Relaxed structures: YGaO3

In YGaO3, one Ga atom in 6 was replaced by Be or Hf. All runs used one cell of 30 atoms, in which the atoms and the lattice relaxed.

YGaO3 (P63cm), relaxed in r2SCAN+D3(BJ)-ATM:
{"group": "P6_3cm", "cell": {"a": 6.038, "c": 11.612}, "sites": [["Ga", "6c", 0, 0.3343, 0.274], ["O", "2a", 0, 0, 0.2954], ["O", "4b", "1/3", "2/3", 0.2563], ["O", "6c", 0, 0.3066, 0.1121], ["O", "6c", 0, 0.3595, 0.4349], ["Y", "2a", 0, 0, 0.4995], ["Y", "4b", "1/3", "2/3", 0.0406]]}

Be substituting for Ga in YGaO3 (P63cm), 1 in 6, spin-polarized, relaxed in r2SCAN:
30
Lattice="6.1597 0.007 -0.0289 -3.0738 5.3458 0.0305 -0.0533 0.034 11.2397" pbc="T T T"
Y -3.024 5.336 0.164
Y 3.09 1.725 0.413
Y 0.001 3.546 0.437
O -0.961 1.671 1.195
O 2.152 3.612 1.225
O -1.078 5.351 1.536
O 3.241 2.289 2.859
O 0.018 3.507 2.89
Ga -1.004 1.845 3.073
Ga 1.926 3.704 3.12
Be -0.811 4.925 3.068
O 5.698 0.068 3.284
O -0.911 5.352 4.6
O -1.156 1.985 4.94
O 1.923 3.432 4.962
Y 6.122 0.031 5.515
Y 3.033 1.8 6.004
Y -0.043 3.594 6.055
O 4.195 0.03 6.81
O 0.918 1.638 6.832
O -2.168 3.735 6.862
O 3.054 1.812 8.525
O -0.02 3.564 8.529
Ga 0.981 1.787 8.69
Ga 4.058 3.598 8.685
Ga 1.021 5.366 8.704
O 3.03 5.377 8.959
O 1.066 1.881 10.549
O -2.015 3.501 10.568
O 0.864 5.338 10.565

Be substituting for Ga in YGaO3 (P63cm), 1 in 6, spin-polarized, relaxed in PBEsol:
30
Lattice="6.1371 0.007 -0.0018 -3.0625 5.3096 0.0012 -0.0037 0.0007 11.2247" pbc="T T T"
Y 0.021 0 0.097
Y -0.013 3.547 0.426
Y 3.055 1.751 0.542
O -0.939 1.664 1.183
O 2.081 3.669 1.179
O -1.125 5.291 1.519
O 3.219 2.125 2.87
O 0.033 3.48 2.884
Ga -1.035 1.832 3.07
Ga 1.985 3.594 3.077
Be -0.784 4.899 3.053
O 5.735 0.044 3.314
O -0.882 5.286 4.607
O 1.957 3.409 4.95
O -1.07 1.926 4.953
Y 0.013 0.001 5.546
Y 3.065 1.762 5.958
Y 0.007 3.544 6.047
O 4.221 0.012 6.808
O 0.969 1.611 6.816
O -2.117 3.68 6.814
O 3.078 1.786 8.464
O 0.013 3.525 8.5
Ga 4.096 0.019 8.68
Ga 1.038 1.762 8.684
Ga 4.079 3.538 8.68
O 6.119 0.009 8.938
O 3.928 0.021 10.538
O 1.128 1.853 10.544
O 4.152 3.437 10.54

Be substituting for Ga in YGaO3 (P63cm), 1 in 6, spin-polarized, relaxed in r2SCAN+D3(BJ)-ATM:
30
Lattice="6.1437 0.0068 -0.0293 -3.0661 5.3321 0.0309 -0.0538 0.0344 11.2274" pbc="T T T"
Y -3.015 5.323 0.162
Y 3.082 1.721 0.412
Y 0 3.537 0.44
O -0.957 1.665 1.194
O 2.148 3.602 1.225
O 1.987 0.007 1.504
O 3.23 2.278 2.855
O 0.016 3.501 2.888
Ga -1.002 1.84 3.069
Ga 1.923 3.693 3.117
Be -0.815 4.916 3.066
O 5.694 0.067 3.278
O -0.907 5.341 4.597
O 4.988 1.987 4.904
O 1.916 3.424 4.957
Y 6.106 0.032 5.508
Y 3.024 1.794 5.996
Y -0.044 3.586 6.048
O 4.187 0.03 6.802
O 0.913 1.634 6.825
O 3.978 3.732 6.825
O 3.045 1.806 8.517
O -0.021 3.557 8.52
Ga 0.978 1.782 8.68
Ga 4.048 3.589 8.675
Ga 1.017 5.351 8.695
O 3.023 5.363 8.948
O 1.062 1.879 10.537
O -2.01 3.49 10.557
O 0.861 5.323 10.554

Hf substituting for Ga in YGaO3 (P63cm), 1 in 6, relaxed in r2SCAN:
30
Lattice="6.1142 0 -0.0032 -3.0571 5.292 0.0016 -0.0062 0 11.7697" pbc="T T T"
Y 3.074 1.782 0.389
Y 0.017 3.51 0.391
O 1.895 0 1.196
O -0.941 1.641 1.288
O 2.116 3.651 1.286
O 3.05 1.754 3.019
O -0.007 3.538 3.021
Hf 2.048 0 3.224
Ga -1.023 1.77 3.228
Ga 2.034 3.522 3.226
O 0.024 0 3.486
O 5.008 1.893 5.148
O 2.186 0 5.238
O 1.95 3.399 5.15
Y 6.083 0 5.944
Y 3.056 1.78 6.421
Y -0.002 3.512 6.422
O 4.227 0 7.216
O 0.932 1.628 7.218
O 3.989 3.664 7.216
O 3.05 1.764 8.91
O -0.007 3.528 8.912
Ga 4.066 0 9.105
Ga 1.015 1.762 9.107
Ga -2.042 3.53 9.109
O -0.004 0 9.357
O 3.929 0 10.986
O 1.088 1.896 10.988
O 4.145 3.396 10.986
Y 6.093 0 11.726

Hf substituting for Ga in YGaO3 (P63cm), 1 in 6, relaxed in PBEsol:
30
Lattice="6.0957 0 -0.0017 -3.0478 5.2751 0.0009 -0.0034 0 11.7374" pbc="T T T"
Y 3.063 1.775 0.4
Y 0.015 3.5 0.401
O 1.883 0 1.19
O -0.937 1.632 1.279
O 2.111 3.643 1.278
O 3.041 1.745 2.998
O -0.007 3.53 2.999
Hf 2.042 0 3.216
Ga -1.018 1.764 3.22
Ga 2.03 3.511 3.219
O 0.027 0 3.486
O 4.993 1.89 5.142
O 1.945 3.385 5.143
O 2.185 0 5.226
Y 6.068 0 5.924
Y 3.048 1.774 6.407
Y 0.001 3.501 6.408
O 4.22 0 7.185
O 0.93 1.621 7.186
O 3.978 3.655 7.185
O 3.043 1.758 8.873
O -0.005 3.517 8.874
Ga 4.056 0 9.082
Ga 1.014 1.757 9.084
Ga -2.034 3.518 9.084
O -0.002 0 9.341
O 3.916 0 10.97
O 1.088 1.893 10.971
O 4.136 3.382 10.97
Y 6.076 0 11.694

Hf substituting for Ga in YGaO3 (P63cm), 1 in 6, relaxed in r2SCAN+D3(BJ)-ATM:
30
Lattice="6.0999 0 -0.0035 -3.0499 5.2796 0.0017 -0.0067 0 11.7557" pbc="T T T"
Y 3.067 1.778 0.39
Y 0.017 3.502 0.392
O 1.888 0 1.195
O -0.938 1.635 1.287
O 2.112 3.645 1.285
O 3.043 1.753 3.014
O -0.007 3.527 3.016
Hf 2.045 0 3.22
Ga -1.021 1.765 3.224
Ga 2.029 3.515 3.222
O 0.023 0 3.483
O 4.994 1.891 5.142
O 1.944 3.389 5.143
O 2.183 0 5.231
Y 6.068 0 5.934
Y 3.048 1.777 6.414
Y -0.002 3.503 6.415
O 4.219 0 7.208
O 0.928 1.622 7.209
O 3.978 3.657 7.207
O 3.043 1.76 8.9
O -0.007 3.52 8.901
Ga 4.056 0 9.094
Ga 1.012 1.758 9.096
Ga -2.038 3.522 9.098
O -0.004 0 9.346
O 3.917 0 10.972
O 1.086 1.893 10.975
O 4.136 3.387 10.973
Y 6.078 0 11.71
